Relaxed structures: Cr2GaC

In Cr2GaC, one Ga atom in 8 was replaced by Co, Cu or Ag. All runs used one cell of 32 atoms, in which the atoms and the lattice relaxed.

Co substituting for Ga in Cr2GaC (P63/mmc), 1 in 8, spin-polarized, relaxed in PBEsol:
{"group": "P-6m2", "cell": {"a": 5.629, "c": 12.428}, "sites": [["C", "2h", "1/3", "2/3", 0.2475], ["C", "6n", 0.334, 0.167, 0.2504], ["Co", "1a", 0, 0, 0], ["Cr", "2g", 0, 0, 0.3355], ["Cr", "2i", "2/3", "1/3", 0.1658], ["Cr", "6n", 0.0025, 0.5012, 0.3348], ["Cr", "6n", 0.1643, 0.3286, 0.1646], ["Ga", "1f", "2/3", "1/3", 0.5], ["Ga", "3j", 0.5012, 0.0024, 0], ["Ga", "3k", 0.1669, 0.3337, 0.5]]}

Co substituting for Ga in Cr2GaC (P63/mmc), 1 in 8, spin-polarized, relaxed in r2SCAN (doubtful):
{"group": "P-6m2", "cell": {"a": 5.851, "c": 12.606}, "sites": [["C", "2h", "1/3", "2/3", 0.2516], ["C", "6n", 0.3363, 0.1682, 0.2515], ["Co", "1a", 0, 0, 0], ["Cr", "2g", 0, 0, 0.3321], ["Cr", "2i", "2/3", "1/3", 0.1597], ["Cr", "6n", 0.1691, 0.3382, 0.1658], ["Cr", "6n", 0.5009, 0.0019, 0.3347], ["Ga", "1f", "2/3", "1/3", 0.5], ["Ga", "3j", 0.0008, 0.5004, 0], ["Ga", "3k", 0.1653, 0.3307, 0.5]]}

Cu substituting for Ga in Cr2GaC (P63/mmc), 1 in 8, relaxed in PBEsol:
{"group": "P-6m2", "cell": {"a": 5.638, "c": 12.427}, "sites": [["C", "2h", "1/3", "2/3", 0.2491], ["C", "6n", 0.3335, 0.1668, 0.2506], ["Cr", "2g", 0, 0, 0.3358], ["Cr", "2i", "2/3", "1/3", 0.1657], ["Cr", "6n", 0.0008, 0.5004, 0.3355], ["Cr", "6n", 0.1661, 0.3322, 0.166], ["Cu", "1a", 0, 0, 0], ["Ga", "1f", "2/3", "1/3", 0.5], ["Ga", "3j", 0.5007, 0.0015, 0], ["Ga", "3k", 0.1668, 0.3335, 0.5]]}

Cu substituting for Ga in Cr2GaC (P63/mmc), 1 in 8, relaxed in r2SCAN:
{"group": "P-6m2", "cell": {"a": 5.671, "c": 12.45}, "sites": [["C", "2h", "1/3", "2/3", 0.2492], ["C", "6n", 0.3335, 0.1668, 0.2506], ["Cr", "2g", 0, 0, 0.3359], ["Cr", "2i", "2/3", "1/3", 0.1659], ["Cr", "6n", 0.0007, 0.5003, 0.3357], ["Cr", "6n", 0.1662, 0.3324, 0.1662], ["Cu", "1a", 0, 0, 0], ["Ga", "1f", "2/3", "1/3", 0.5], ["Ga", "3j", 0.5007, 0.0014, 0], ["Ga", "3k", 0.1668, 0.3335, 0.5]]}

Cu substituting for Ga in Cr2GaC (P63/mmc), 1 in 8, relaxed in HSE06:
{"group": "P-6m2", "cell": {"a": 5.646, "c": 12.337}, "sites": [["C", "2h", "1/3", "2/3", 0.2499], ["C", "6n", 0.3334, 0.1667, 0.2506], ["Cr", "2g", 0, 0, 0.3358], ["Cr", "2i", "2/3", "1/3", 0.1663], ["Cr", "6n", 0.1669, 0.3338, 0.1672], ["Cr", "6n", 0.5, 0.0001, 0.3363], ["Cu", "1a", 0, 0, 0], ["Ga", "1f", "2/3", "1/3", 0.5], ["Ga", "3j", 0.0007, 0.5003, 0], ["Ga", "3k", 0.1666, 0.3331, 0.5]]}

Ag substituting for Ga in Cr2GaC (P63/mmc), 1 in 8, relaxed in PBEsol:
{"group": "P-6m2", "cell": {"a": 5.659, "c": 12.516}, "sites": [["Ag", "1a", 0, 0, 0], ["C", "2h", "1/3", "2/3", 0.2532], ["C", "6n", 0.334, 0.167, 0.2524], ["Cr", "2g", 0, 0, 0.3367], ["Cr", "2i", "2/3", "1/3", 0.1674], ["Cr", "6n", 0.1683, 0.3366, 0.1705], ["Cr", "6n", 0.5006, 0.0012, 0.3372], ["Ga", "1f", "2/3", "1/3", 0.5], ["Ga", "3j", 0.5002, 0.0005, 0], ["Ga", "3k", 0.1664, 0.3327, 0.5]]}

Ag substituting for Ga in Cr2GaC (P63/mmc), 1 in 8, relaxed in r2SCAN:
{"group": "P-6m2", "cell": {"a": 5.692, "c": 12.542}, "sites": [["Ag", "1a", 0, 0, 0], ["C", "2h", "1/3", "2/3", 0.2531], ["C", "6n", 0.3339, 0.167, 0.2525], ["Cr", "2g", 0, 0, 0.337], ["Cr", "2i", "2/3", "1/3", 0.1677], ["Cr", "6n", 0.1683, 0.3367, 0.1709], ["Cr", "6n", 0.5006, 0.0012, 0.3375], ["Ga", "1f", "2/3", "1/3", 0.5], ["Ga", "3j", 0.5002, 0.0004, 0], ["Ga", "3k", 0.1664, 0.3328, 0.5]]}

Ag substituting for Ga in Cr2GaC (P63/mmc), 1 in 8, relaxed in HSE06:
{"group": "P-6m2", "cell": {"a": 5.664, "c": 12.428}, "sites": [["Ag", "1a", 0, 0, 0], ["C", "2h", "1/3", "2/3", 0.2533], ["C", "6n", 0.3339, 0.1669, 0.2532], ["Cr", "2g", 0, 0, 0.3379], ["Cr", "2i", "2/3", "1/3", 0.1692], ["Cr", "6n", 0.1682, 0.3365, 0.172], ["Cr", "6n", 0.5006, 0.0012, 0.3387], ["Ga", "1f", "2/3", "1/3", 0.5], ["Ga", "3j", 0.0006, 0.5003, 0], ["Ga", "3k", 0.1663, 0.3326, 0.5]]}
